Relaxed structures: TaPd7

One point defect at a time was put into TaPd7: Pd vacancy (next to 8 Pd and 4 Ta); Pd vacancy (next to 12 Pd); Pd vacancy (next to 10 Pd and 2 Ta). The perfect cell has 32 atoms. Its lattice was held, and the atoms relaxed.

TaPd7 (C2/m), relaxed in r2SCAN:
{"group": "C2/m", "cell": {"a": 5.588, "b": 5.588, "c": 8.224, "beta": 109.86}, "sites": [["Pd", "2b", 0, 0.5, 0], ["Pd", "4i", 0.248, 0.5, 0.4963], ["Pd", "8j", 0.1294, 0.25, 0.7583], ["Ta", "2a", 0, 0, 0]]}

TaPd7 (C2/m), relaxed in PBEsol:
{"group": "C2/m", "cell": {"a": 5.543, "b": 5.543, "c": 8.176, "beta": 109.82}, "sites": [["Pd", "2b", 0, 0.5, 0], ["Pd", "4i", 0.2483, 0.5, 0.4966], ["Pd", "8j", 0.1283, 0.25, 0.7568], ["Ta", "2a", 0, 0, 0]]}

A neutral Pd vacancy (next to 8 Pd and 4 Ta) in TaPd7 (C2/m), 32-atom cell, relaxed in r2SCAN:
{"group": "C2/m", "cell": {"a": 11.175, "b": 11.175, "c": 8.224, "beta": 109.86}, "sites": [["Pd", "2b", 0, 0.5, 0], ["Pd", "4e", 0.25, 0.25, 0], ["Pd", "4i", 0.1225, 0, 0.4937], ["Pd", "4i", 0.1254, 0.5, 0.4979], ["Pd", "8j", 0.0635, 0.1218, 0.7666], ["Pd", "8j", 0.065, 0.3745, 0.7576], ["Pd", "8j", 0.1261, 0.249, 0.5042], ["Pd", "8j", 0.1798, 0.1217, 0.2332], ["Pd", "8j", 0.1859, 0.3745, 0.2423], ["Ta", "4g", 0, 0.2489, 0], ["Ta", "4i", 0.2489, 0, 0.9998]]}

A neutral Pd vacancy (next to 8 Pd and 4 Ta) in TaPd7 (C2/m), 32-atom cell, relaxed in PBEsol:
{"group": "C2/m", "cell": {"a": 11.086, "b": 11.086, "c": 8.176, "beta": 109.82}, "sites": [["Pd", "2b", 0, 0.5, 0], ["Pd", "4e", 0.25, 0.25, 0], ["Pd", "4i", 0.1228, 0, 0.4944], ["Pd", "4i", 0.1253, 0.5, 0.4979], ["Pd", "8j", 0.0631, 0.1221, 0.7642], ["Pd", "8j", 0.0646, 0.3745, 0.7565], ["Pd", "8j", 0.126, 0.2492, 0.5039], ["Pd", "8j", 0.1808, 0.122, 0.2357], ["Pd", "8j", 0.1862, 0.3745, 0.2436], ["Ta", "4g", 0, 0.2483, 0], ["Ta", "4i", 0.2483, 0, 0.9998]]}

A neutral Pd vacancy (next to 12 Pd) in TaPd7 (C2/m), 32-atom cell, relaxed in r2SCAN:
31
Lattice="-7.9021 0 0 0 7.9021 0 1.9755 1.9755 -7.735" pbc="T T T"
Ta -1.972 1.972 -7.716
Ta -5.93 5.93 -7.716
Pd -3.951 1.974 -5.862
Pd -0.002 1.973 -5.862
Pd -5.928 3.951 -5.862
Pd -1.976 3.964 -5.852
Pd -3.938 5.926 -5.852
Pd -0.014 5.928 -5.852
Pd -5.929 7.9 -5.862
Pd -1.974 7.888 -5.852
Pd -3.936 3.966 -3.891
Pd -0.015 3.965 -3.894
Pd -3.937 7.887 -3.894
Pd -0.015 7.888 -3.89
Pd -5.924 1.978 -3.829
Pd -1.976 1.976 -3.843
Pd -5.926 5.927 -3.843
Pd -3.953 1.974 -1.873
Pd 0.003 1.978 -1.877
Pd -5.928 3.95 -1.873
Pd -1.973 3.957 -1.883
Pd -3.945 5.929 -1.883
Pd -0.004 5.925 -1.888
Pd -5.924 7.905 -1.877
Pd -1.977 7.898 -1.888
Pd -5.928 1.974 0
Pd -1.974 1.973 -0.001
Ta -3.948 3.955 -0.003
Pd -5.929 5.928 -0.001
Pd -1.973 5.929 -0.021
Ta -0.004 7.898 -0.009

A neutral Pd vacancy (next to 12 Pd) in TaPd7 (C2/m), 32-atom cell, relaxed in PBEsol:
31
Lattice="-7.8391 0 0 0 7.8391 0 1.9598 1.9598 -7.6916" pbc="T T T"
Ta -1.956 1.956 -7.674
Ta 1.956 5.883 -7.674
Pd -3.919 1.959 -5.818
Pd -0.001 1.957 -5.818
Pd -5.88 3.92 -5.818
Pd -1.96 3.933 -5.807
Pd -3.907 5.879 -5.807
Pd -0.014 5.881 -5.807
Pd -5.882 7.838 -5.818
Pd -1.958 7.825 -5.807
Pd -3.907 3.932 -3.866
Pd -0.012 3.931 -3.869
Pd -3.908 7.827 -3.869
Pd -0.012 7.827 -3.865
Pd -5.878 1.962 -3.811
Pd -1.96 1.961 -3.823
Pd -5.879 5.879 -3.823
Pd -3.921 1.958 -1.873
Pd 0.003 1.962 -1.877
Pd -5.881 3.918 -1.873
Pd -1.958 3.925 -1.885
Pd -3.914 5.882 -1.885
Pd -0.004 5.878 -1.891
Pd -5.877 7.842 -1.877
Pd -1.962 7.835 -1.891
Pd -5.881 1.958 0
Pd -1.959 1.958 -0.001
Ta -3.916 3.923 0
Pd -5.882 5.88 -0.001
Pd -1.958 5.881 -0.022
Ta -0.004 7.835 -0.008

A neutral Pd vacancy (next to 10 Pd and 2 Ta) in TaPd7 (C2/m), 32-atom cell, relaxed in r2SCAN:
31
Lattice="-7.9021 0 0 0 7.9021 0 1.9755 1.9755 -7.735" pbc="T T T"
Pd -3.853 3.948 -7.699
Pd -0.096 3.951 -7.702
Ta -5.92 5.938 -7.734
Pd -3.962 7.906 -7.722
Pd 0.011 7.902 -7.725
Ta 1.974 9.866 -7.733
Pd -3.903 1.999 -5.863
Pd -0.05 1.998 -5.867
Pd -5.929 3.951 -5.904
Pd -3.903 5.902 -5.865
Pd -0.051 5.901 -5.864
Pd -5.929 7.9 -5.856
Pd -1.975 7.901 -5.855
Pd -1.972 2 -3.855
Pd -0.033 3.947 -3.937
Pd -3.92 3.954 -3.937
Pd -1.976 5.902 -3.854
Pd -3.952 7.897 -3.897
Pd 0 7.906 -3.897
Pd -5.93 1.994 -3.848
Pd -5.925 5.909 -3.848
Pd -3.949 1.979 -1.886
Pd -5.933 3.944 -1.865
Pd -1.968 3.944 -1.869
Pd 0.001 5.925 -1.877
Pd -5.933 7.912 -1.865
Pd -1.968 7.911 -1.87
Pd 0.001 1.978 -1.832
Pd -3.95 5.925 -1.848
Ta -3.956 3.954 -0.001
Ta -3.95 7.899 0

A neutral Pd vacancy (next to 10 Pd and 2 Ta) in TaPd7 (C2/m), 32-atom cell, relaxed in PBEsol:
31
Lattice="-7.8391 0 0 0 7.8391 0 1.9598 1.9598 -7.6916" pbc="T T T"
Ta -1.958 1.961 -7.685
Pd -3.844 3.917 -7.662
Pd -0.073 3.919 -7.666
Ta -1.965 5.879 -7.686
Pd -3.928 7.843 -7.679
Pd 0.008 7.839 -7.682
Ta 1.958 9.791 -7.69
Pd -3.876 1.983 -5.819
Pd -0.045 1.983 -5.822
Pd -5.881 3.919 -5.849
Pd -3.876 5.855 -5.821
Pd -0.046 5.854 -5.82
Pd -5.882 7.838 -5.814
Pd -1.959 7.838 -5.809
Pd -3.89 3.923 -3.909
Pd -0.032 3.917 -3.911
Pd -3.92 7.835 -3.873
Pd 0 7.842 -3.874
Pd -5.881 1.975 -3.827
Pd -1.959 1.985 -3.836
Pd -5.878 5.864 -3.826
Pd -1.961 5.855 -3.835
Pd -3.918 1.963 -1.878
Pd -5.883 3.914 -1.866
Pd -1.955 3.914 -1.871
Pd 0 5.877 -1.876
Pd -5.883 7.846 -1.866
Pd -1.955 7.846 -1.872
Pd 0 1.962 -1.846
Pd -3.918 5.878 -1.848
Ta -7.833 3.927 0
